Relaxed structures: VCrAs2

The amount of P in VCrAs2 was varied, by putting it in place of one As atom (next to 2 As, 2 Cr and 4 V) in cells of 32, 16 and 8 atoms. In each cell the atoms and the lattice relaxed.

VCrAs2 (Pmc21), relaxed in rev-vdW-DF2 (CP2K):
{"group": "Pmc2_1", "cell": {"a": 3.319, "b": 6.193, "c": 5.774}, "sites": [["As", "2a", 0, 0.1824, 0.1924], ["As", "2b", 0.5, 0.33, 0.8045], ["Cr", "2a", 0, 0.4336, 0.509], ["V", "2b", 0.5, 0.0643, 0.4941]]}

P substituting for As (next to 2 As, 2 Cr and 4 V) in VCrAs2 (Pmc21), 6.25% P, relaxed in r2SCAN (our DFT code):
32
Lattice="0 6.1493 5.695 0 -6.1411 5.6859 6.5932 -0.0041 -5.6904" pbc="T T T"
V 4.948 0.398 -2.866
As 3.289 -1.134 -1.75
As 4.939 2.036 -1.106
V 1.585 -0.399 -0.071
V 4.958 -0.398 -0.034
Cr 3.314 -2.678 0.058
As 0 1.145 1.103
As 3.299 1.1 1.104
As 1.647 -2.024 1.717
As 4.954 -2.021 1.748
As 4.946 4.121 1.722
V 1.645 0.402 2.824
V 5.004 0.364 2.841
Cr 3.299 -3.479 2.889
Cr 0 2.698 2.923
Cr 3.295 2.666 2.893
As 0 -1.129 3.923
As 3.304 -1.13 3.941
As 1.645 -4.108 4.572
As 1.654 2.04 4.585
As 4.948 2.038 4.576
V 5.009 -0.395 5.619
Cr 0 -2.653 5.746
Cr 3.279 -2.673 5.748
V 1.635 -0.393 5.656
Cr 0 3.541 5.697
As 0 1.137 6.77
As 3.295 1.104 6.795
As 1.639 -2.017 7.439
V 1.589 0.368 8.531
Cr 0 2.67 8.581
P 0 -1.114 9.635

P substituting for As (next to 2 As, 2 Cr and 4 V) in VCrAs2 (Pmc21), 6.25% P, relaxed in PBEsol (our DFT code):
32
Lattice="0 6.1465 5.649 0 -6.1383 5.6401 6.4726 -0.0041 -5.6446" pbc="T T T"
V 4.857 0.39 -2.845
As 3.231 -1.154 -1.748
As 4.846 2.016 -1.082
V 1.564 -0.392 -0.074
V 4.866 -0.39 -0.038
Cr 3.257 -2.68 0.056
As 3.238 1.12 1.083
As 0 1.163 1.087
As 1.619 -2.004 1.716
As 4.865 -1.999 1.749
As 4.853 4.139 1.72
V 1.616 0.394 2.8
V 4.907 0.359 2.816
Cr 3.237 -3.472 2.864
Cr 0 2.705 2.902
Cr 3.236 2.67 2.869
As 0 -1.148 3.884
As 3.241 -1.15 3.897
As 1.614 -4.126 4.548
As 1.627 2.02 4.562
As 4.859 2.017 4.553
V 1.607 -0.386 5.606
V 4.908 -0.388 5.571
Cr 0 3.522 5.649
Cr 0 -2.661 5.699
Cr 3.216 -2.676 5.701
As 3.234 1.124 6.728
As 0 1.158 6.708
As 1.607 -1.995 7.393
V 1.565 0.363 8.46
Cr 0 2.68 8.51
P 0 -1.137 9.545

P substituting for As (next to 2 As, 2 Cr and 4 V) in VCrAs2 (Pmc21), 12.5% P, relaxed in r2SCAN (our DFT code):
16
Lattice="-6.5905 0 0 3.2953 0.0075 5.6632 -3.2953 6.1325 0.0084" pbc="T T T"
Cr -3.295 3.523 0.026
Cr -6.591 3.458 0.06
As -3.295 1.105 1.054
As 0 1.116 1.147
As -4.95 4.123 1.734
As -1.64 4.123 1.734
V -4.86 0.369 2.834
V -1.731 0.369 2.834
Cr -3.295 2.65 2.869
Cr 0 2.711 2.91
P -6.591 5.001 3.925
As -3.295 5.007 3.926
As -4.938 2.041 4.562
As -1.653 2.041 4.562
V -5.012 5.742 5.598
V -1.579 5.742 5.598

P substituting for As (next to 2 As, 2 Cr and 4 V) in VCrAs2 (Pmc21), 12.5% P, relaxed in PBEsol (our DFT code):
16
Lattice="-6.462 0 0 3.231 0.0073 5.6224 -3.231 6.1307 0.0081" pbc="T T T"
Cr -3.231 3.508 0.023
Cr -6.462 3.456 0.058
As -3.231 1.128 1.042
As 0 1.135 1.121
As -4.855 4.143 1.736
As -1.607 4.143 1.736
V -4.775 0.364 2.814
V -1.687 0.364 2.814
Cr -3.231 2.662 2.85
Cr 0 2.711 2.887
P -6.462 4.978 3.888
As -3.231 4.985 3.882
As -4.841 2.02 4.544
As -1.621 2.02 4.544
V -4.901 5.744 5.553
V -1.561 5.744 5.553

P substituting for As (next to 2 As, 2 Cr and 4 V) in VCrAs2 (Pmc21), 25% P, relaxed in r2SCAN (our DFT code):
8
Lattice="-3.262 0 0 0 -0.013 -5.6296 0 -6.126 -0.0142" pbc="T T T"
Cr 0 -2.636 -5.614
As 0 -5.028 -4.545
As -1.631 -2.001 -3.907
V -1.631 -5.795 -2.792
Cr 0 -3.444 -2.768
P 0 -1.156 -1.737
As -1.631 -4.094 -1.101
V -1.631 -0.402 -0.111

P substituting for As (next to 2 As, 2 Cr and 4 V) in VCrAs2 (Pmc21), 25% P, relaxed in PBEsol (our DFT code):
8
Lattice="-3.1993 0 0 0 -0.0123 -5.588 0 -6.1259 -0.0133" pbc="T T T"
Cr 0 -2.642 -5.575
As 0 -5.008 -4.52
As -1.6 -1.978 -3.863
V -1.6 -5.798 -2.77
Cr 0 -3.437 -2.745
P 0 -1.177 -1.74
As -1.6 -4.113 -1.076
V -1.6 -0.4 -0.116

P substituting for As (next to 2 As, 2 Cr and 4 V) in VCrAs2 (Pmc21), 25% P, relaxed in rev-vdW-DF2 (CP2K):
8
Lattice="-3.272 0 0 0 -0.0127 -5.6851 0 -6.1647 -0.014" pbc="T T T"
Cr 0 -2.652 -5.677
As 0 -5.064 -4.582
As -1.636 -2.007 -3.95
V -1.636 -5.839 -2.815
Cr 0 -3.459 -2.794
P 0 -1.16 -1.748
As -1.636 -4.125 -1.11
V -1.636 -0.404 -0.12
